Relaxed structures: In3AlP2Sb2

In In3AlP2Sb2, one Al atom in 4 (next to 3 P and 1 Sb) was replaced by Si or Ga. All runs used one cell of 32 atoms, in which the atoms and the lattice relaxed.

In3AlP2Sb2 (P1), relaxed in r2SCAN (VASP):
32
Lattice="-8.0122 2.1605 -0.0283 0 8.6422 -0.0006 -1.0775 -2.1597 -13.2482" pbc="T T T"
Sb -2.485 -0.001 -12.78
Sb -2.485 4.32 -12.78
In -2.309 2.16 -11.043
In -2.308 6.481 -11.043
In -6.489 2.162 -10.833
In -6.489 6.483 -10.833
Sb -7.855 4.323 -9.857
Sb -7.855 8.644 -9.858
Sb -4.28 2.161 -9.072
Sb -4.279 6.482 -9.072
Al -4.098 0 -7.527
Al -4.098 4.321 -7.527
In -8.032 4.321 -7.066
In -8.032 8.643 -7.066
Sb -1.649 0 -6.401
Sb -1.649 4.321 -6.402
P -5.776 4.321 -5.83
P -5.776 8.642 -5.831
In -5.635 2.16 -4.374
In -5.635 6.481 -4.374
In -1.917 0.001 -3.622
In -1.917 4.322 -3.622
P -3.318 2.161 -3.188
P -3.318 6.482 -3.188
P -7.535 2.161 -2.537
P -7.535 6.482 -2.537
Al -7.353 4.321 -1.285
Al -7.353 8.642 -1.285
In -3.944 2.162 -0.739
In -3.944 6.483 -0.739
P -5.243 4.322 -0.145
P -5.243 8.643 -0.145

In3AlP2Sb2 (P1), relaxed in PBEsol (VASP):
32
Lattice="-7.987 2.1484 -0.0245 0.0006 8.5958 -0.001 -1.068 -2.1474 -13.2" pbc="T T T"
Sb -2.47 -0.003 -12.731
Sb -2.47 4.295 -12.732
In -2.296 2.146 -10.992
In -2.296 6.444 -10.993
In -6.466 2.154 -10.811
In -6.465 6.451 -10.812
Sb -7.824 4.303 -9.809
Sb -7.824 8.601 -9.809
Sb -4.278 2.148 -9.048
Sb -4.277 6.446 -9.049
Al -4.093 -0.001 -7.496
Al -4.092 4.297 -7.496
In -7.997 4.3 -7.028
In -7.996 8.598 -7.029
Sb -1.646 0.003 -6.377
Sb -1.646 4.301 -6.378
P -5.759 4.297 -5.793
P -5.759 8.595 -5.794
In -5.614 2.148 -4.346
In -5.613 6.446 -4.346
In -1.904 0.001 -3.602
In -1.903 4.299 -3.602
P -3.299 2.15 -3.181
P -3.298 6.448 -3.182
P -7.508 2.148 -2.528
P -7.508 6.446 -2.528
Al -7.332 4.297 -1.284
Al -7.331 8.595 -1.285
In -3.926 2.149 -0.742
In -3.925 6.447 -0.742
P -5.218 4.299 -0.151
P -5.217 8.596 -0.151

Si substituting for Al (next to 3 P and 1 Sb) in In3AlP2Sb2 (P1), 1 in 4, relaxed in r2SCAN (VASP):
32
Lattice="-7.9845 2.1798 -0.0363 -0.0015 8.7134 -0.003 -1.0857 -2.1736 -13.1718" pbc="T T T"
Sb -2.464 4.366 -12.767
Sb -2.53 -0.013 -12.732
In -2.293 2.167 -11.028
In -2.28 6.543 -11.009
In -6.444 2.192 -10.756
In -6.501 6.537 -10.784
Sb -7.832 4.355 -9.812
Sb -7.815 8.731 -9.815
Sb -4.235 2.196 -9.012
Sb -4.265 6.518 -9.042
Al -4.073 -0.007 -7.504
Al -4.092 4.366 -7.46
In -8.023 4.365 -7.018
In -8.019 8.715 -7.025
Sb -1.637 0 -6.348
Sb -1.641 4.363 -6.334
P -5.778 4.36 -5.766
P -5.756 8.715 -5.814
In -5.62 6.559 -4.352
In -5.599 2.159 -4.35
In -1.905 -0.008 -3.561
In -1.912 4.372 -3.547
P -3.283 2.177 -3.178
P -3.304 6.544 -3.195
P -7.486 2.137 -2.483
P -7.493 6.582 -2.476
Al -7.336 4.358 -1.295
Si -7.335 8.717 -1.34
In -4.001 2.192 -0.758
In -3.987 6.53 -0.772
P -5.317 8.716 -0.206
P -5.241 4.363 -0.135

Si substituting for Al (next to 3 P and 1 Sb) in In3AlP2Sb2 (P1), 1 in 4, relaxed in PBEsol (VASP):
32
Lattice="-7.9372 2.172 -0.0369 -0.0013 8.6833 -0.0034 -1.0806 -2.1655 -13.1006" pbc="T T T"
Sb -2.53 -0.017 -12.662
Sb -2.457 4.351 -12.697
In -2.283 2.157 -10.968
In -2.267 6.518 -10.945
In -6.407 2.189 -10.709
In -6.474 6.517 -10.744
Sb -7.783 4.342 -9.755
Sb -7.762 8.706 -9.757
Sb -4.22 2.191 -8.964
Sb -4.257 6.491 -9.001
Al -4.053 -0.011 -7.471
Al -4.076 4.352 -7.416
In -7.971 4.35 -6.974
In -7.966 8.685 -6.981
Sb -1.624 0 -6.315
Sb -1.629 4.349 -6.301
P -5.72 8.684 -5.771
P -5.749 4.344 -5.713
In -5.56 2.148 -4.322
In -5.588 6.539 -4.325
In -1.881 -0.008 -3.537
In -1.891 4.358 -3.525
P -3.247 2.169 -3.167
P -3.273 6.522 -3.19
P -7.434 2.121 -2.464
P -7.445 6.567 -2.458
Al -7.302 4.343 -1.294
Si -7.3 8.686 -1.336
In -3.988 2.185 -0.763
In -3.966 6.508 -0.779
P -5.279 8.684 -0.213
P -5.206 4.351 -0.141

Ga substituting for Al (next to 3 P and 1 Sb) in In3AlP2Sb2 (P1), 1 in 4, relaxed in r2SCAN (VASP):
32
Lattice="-8.0143 2.1603 -0.0307 0.0002 8.6422 -0.0007 -1.0816 -2.1594 -13.2585" pbc="T T T"
Sb -2.489 0 -12.794
Sb -2.497 4.316 -12.778
In -2.308 6.486 -11.051
In -2.306 2.15 -11.044
In -6.49 2.162 -10.847
In -6.49 6.485 -10.848
Sb -7.854 4.324 -9.865
Sb -7.857 8.645 -9.867
Sb -4.284 2.16 -9.08
Sb -4.282 6.481 -9.082
Al -4.102 -0.001 -7.533
Al -4.102 4.321 -7.533
In -8.034 4.323 -7.073
In -8.036 8.644 -7.074
Sb -1.652 0.003 -6.407
Sb -1.651 4.323 -6.409
P -5.779 4.321 -5.836
P -5.78 8.642 -5.837
In -5.641 2.158 -4.376
In -5.641 6.483 -4.377
In -1.917 0.002 -3.625
In -1.917 4.321 -3.628
P -3.322 2.162 -3.196
P -3.318 6.483 -3.199
P -7.542 2.165 -2.546
P -7.541 6.477 -2.547
Al -7.355 4.321 -1.291
Ga -7.371 8.642 -1.259
In -3.946 6.48 -0.753
In -3.945 2.164 -0.747
P -5.245 4.323 -0.148
P -5.236 8.643 -0.147

Ga substituting for Al (next to 3 P and 1 Sb) in In3AlP2Sb2 (P1), 1 in 4, relaxed in PBEsol (VASP):
32
Lattice="-7.9812 2.1492 -0.0273 0.0003 8.5978 -0.0011 -1.0717 -2.1477 -13.2043" pbc="T T T"
Sb -2.473 -0.003 -12.739
Sb -2.476 4.296 -12.726
In -2.296 2.139 -10.994
In -2.295 6.451 -10.995
In -6.461 2.155 -10.818
In -6.459 6.453 -10.821
Sb -7.818 4.305 -9.816
Sb -7.817 8.602 -9.816
Sb -4.277 6.447 -9.05
Sb -4.277 2.149 -9.049
Al -4.092 -0.001 -7.498
Al -4.092 4.298 -7.498
In -7.991 4.301 -7.036
In -7.993 8.601 -7.036
Sb -1.646 0.003 -6.382
Sb -1.645 4.301 -6.383
P -5.758 4.298 -5.794
P -5.757 8.597 -5.797
In -5.616 2.147 -4.347
In -5.617 6.449 -4.349
In -1.902 0.002 -3.605
In -1.902 4.299 -3.608
P -3.299 2.151 -3.188
P -3.297 6.45 -3.191
P -7.507 2.147 -2.531
P -7.507 6.45 -2.532
Al -7.327 4.299 -1.291
Ga -7.339 8.597 -1.259
In -3.923 6.448 -0.753
In -3.925 2.152 -0.748
P -5.214 4.301 -0.153
P -5.209 8.598 -0.154
